Relaxed structures: SrLu2O4

In SrLu2O4, one O atom in 16 was replaced by N, S or Cl. All runs used one cell of 28 atoms, in which the atoms and the lattice relaxed.

SrLu2O4 (I41/amd), relaxed in r2SCAN (VASP):
{"group": "I4_1/amd", "origin": 2, "cell": {"a": 6.807, "c": 9.65}, "sites": [["Lu", "8c", 0, 0, 0], ["O", "16h", 0, 0.0351, 0.768], ["Sr", "4b", 0, 0.25, 0.375]]}

SrLu2O4 (I41/amd), relaxed in PBEsol (VASP):
{"group": "I4_1/amd", "origin": 2, "cell": {"a": 6.779, "c": 9.589}, "sites": [["Lu", "8c", 0, 0, 0], ["O", "16h", 0, 0.0351, 0.7676], ["Sr", "4b", 0, 0.25, 0.375]]}

N substituting for O in SrLu2O4 (I41/amd), 1 in 16, spin-polarized, relaxed in r2SCAN (VASP):
28
Lattice="4.8148 -0.0261 4.8148 4.8373 0 -4.8373 -0.0261 9.6529 -0.0261" pbc="T T T"
Lu 3.605 8.431 -3.615
O 3.452 6.193 -3.44
O 6.178 1.385 -1.416
O 1.397 6.193 -1.385
O 3.46 8.271 -1.377
Lu 6.016 3.613 -1.238
Lu 3.622 6.023 -1.215
Lu 1.222 8.431 -1.232
O 3.779 3.787 -1.058
O 5.861 5.848 -1.053
Sr 4.869 -0.007 0.032
O 8.595 0.997 0.986
O 5.847 3.761 1.009
O 3.784 5.848 1.024
O 0.999 8.619 0.999
Lu 1.185 1.209 1.185
Lu 3.599 3.613 1.178
Lu 6.028 6.001 1.19
O 3.421 1.385 1.341
O 1.351 3.454 1.351
O 6.201 8.232 1.364
Sr 7.224 2.377 2.387
Sr 2.364 7.214 2.364
O 3.419 3.447 3.419
Lu 3.584 1.217 3.584
N 3.746 8.58 3.746
O 5.823 0.997 3.758
Sr 4.793 4.828 4.793

N substituting for O in SrLu2O4 (I41/amd), 1 in 16, spin-polarized, relaxed in PBEsol (VASP):
28
Lattice="4.7855 -0.0214 4.7855 4.8061 0 -4.8061 -0.0214 9.5929 -0.0214" pbc="T T T"
Lu 3.587 8.38 -3.597
O 3.429 6.154 -3.422
O 6.14 1.374 -1.401
O 1.385 6.154 -1.377
O 3.441 8.221 -1.366
Lu 5.98 3.592 -1.228
Lu 3.598 5.988 -1.208
Lu 1.209 8.38 -1.219
O 3.754 3.761 -1.052
O 5.826 5.815 -1.048
Sr 4.833 -0.009 0.027
O 8.543 0.998 0.987
O 5.813 3.74 1.007
O 3.758 5.815 1.02
O 1.002 8.563 1.002
Lu 1.184 1.202 1.184
Lu 3.578 3.592 1.174
Lu 5.989 5.971 1.183
O 3.405 1.374 1.334
O 1.343 3.431 1.343
O 6.163 8.19 1.357
Sr 7.18 2.368 2.374
Sr 2.367 7.181 2.367
O 3.403 3.427 3.403
Lu 3.566 1.202 3.566
O 5.793 0.998 3.736
N 3.735 8.538 3.735
Sr 4.766 4.802 4.766

S substituting for O in SrLu2O4 (I41/amd), 1 in 16, relaxed in r2SCAN (VASP):
28
Lattice="4.8394 -0.0136 4.8394 4.8764 0 -4.8764 -0.0136 9.6985 -0.0136" pbc="T T T"
Lu 3.673 8.528 -3.548
O 3.621 6.265 -3.362
Sr 2.469 2.429 -2.407
O 6.207 1.439 -1.441
O 1.514 6.265 -1.255
O 3.543 8.356 -1.333
Lu 6.057 3.636 -1.221
Lu 3.71 6.059 -1.166
Lu 1.329 8.528 -1.203
O 3.835 3.823 -1.042
O 5.936 5.851 -0.958
Sr 4.952 9.686 0.076
O 8.648 1.053 0.966
O 0.987 8.747 0.987
O 5.931 3.796 1.054
O 3.919 5.851 1.06
Lu 1.197 1.258 1.197
Lu 3.655 3.636 1.181
Lu 6.12 6.065 1.244
O 3.435 1.439 1.33
O 1.371 3.615 1.371
O 6.324 8.29 1.448
Sr 1.933 6.781 1.933
O 3.423 3.464 3.423
S 3.527 8.338 3.527
Lu 3.6 1.285 3.6
O 5.842 1.053 3.772
Sr 4.721 4.915 4.721

S substituting for O in SrLu2O4 (I41/amd), 1 in 16, relaxed in PBEsol (VASP):
28
Lattice="4.8086 -0.0129 4.8086 4.8446 0 -4.8446 -0.0129 9.639 -0.0129" pbc="T T T"
Lu 3.651 8.477 -3.524
O 3.598 6.226 -3.344
Sr 2.451 2.414 -2.394
O 6.166 1.425 -1.428
O 3.522 8.304 -1.322
Lu 6.018 3.612 -1.213
Lu 3.686 6.023 -1.159
O 1.5 6.226 -1.246
Lu 1.321 8.477 -1.194
O 3.807 3.797 -1.038
O 5.9 5.817 -0.953
Sr 4.919 9.627 0.074
O 8.591 1.048 0.963
O 5.893 3.773 1.048
O 0.984 8.694 0.984
O 3.892 5.817 1.055
Lu 1.191 1.25 1.191
Lu 3.631 3.612 1.173
Lu 6.079 6.03 1.235
O 3.417 1.425 1.321
O 1.36 3.591 1.36
O 6.28 8.242 1.435
Sr 1.925 6.744 1.925
O 3.403 3.445 3.403
S 3.505 8.287 3.505
Lu 3.578 1.279 3.578
O 5.807 1.048 3.747
Sr 4.694 4.886 4.694

Cl substituting for O in SrLu2O4 (I41/amd), 1 in 16, relaxed in r2SCAN (VASP):
28
Lattice="4.8365 -0.0361 4.8365 4.8907 0 -4.8907 -0.0359 9.7329 -0.0359" pbc="T T T"
Lu 3.676 8.573 -3.503
O 3.654 6.327 -3.4
Sr 2.458 2.43 -2.433
O 6.234 1.415 -1.468
O 3.547 8.4 -1.344
Lu 6.047 3.634 -1.24
Lu 3.708 6.055 -1.183
O 1.49 6.327 -1.237
Lu 1.388 8.573 -1.215
O 3.828 3.837 -1.063
O 5.945 5.874 -0.985
Sr 4.989 0.027 0.099
O 8.635 0.999 0.917
O 5.917 3.794 1.027
O 0.957 8.761 0.957
O 3.905 5.874 1.055
Lu 1.182 1.272 1.182
Lu 3.651 3.634 1.157
Lu 6.117 6.051 1.226
O 3.422 1.415 1.343
O 1.368 3.618 1.368
O 6.314 8.296 1.423
Sr 1.855 6.733 1.855
O 3.405 3.464 3.405
Cl 3.488 8.342 3.488
Lu 3.591 1.35 3.591
O 5.808 0.999 3.745
Sr 4.719 4.851 4.719

Cl substituting for O in SrLu2O4 (I41/amd), 1 in 16, relaxed in PBEsol (VASP):
28
Lattice="4.8074 -0.0341 4.8074 4.8613 0 -4.8613 -0.0339 9.6668 -0.0339" pbc="T T T"
Lu 3.655 8.513 -3.481
O 3.63 6.281 -3.383
Sr 2.442 2.413 -2.419
O 6.195 1.401 -1.457
O 3.527 8.347 -1.334
Lu 6.011 3.608 -1.231
Lu 3.686 6.014 -1.175
O 1.479 6.281 -1.231
Lu 1.38 8.513 -1.206
O 3.803 3.808 -1.058
O 5.912 5.838 -0.979
Sr 4.957 0.03 0.096
O 8.582 0.997 0.915
O 5.883 3.768 1.022
O 0.956 8.701 0.956
O 3.882 5.838 1.051
Lu 1.175 1.265 1.175
Lu 3.63 3.608 1.15
Lu 6.079 6.015 1.218
O 3.404 1.401 1.334
O 1.359 3.592 1.359
O 6.273 8.247 1.412
Sr 1.852 6.694 1.852
O 3.388 3.444 3.388
Cl 3.471 8.286 3.471
Lu 3.569 1.341 3.569
O 5.776 0.997 3.721
Sr 4.695 4.82 4.695
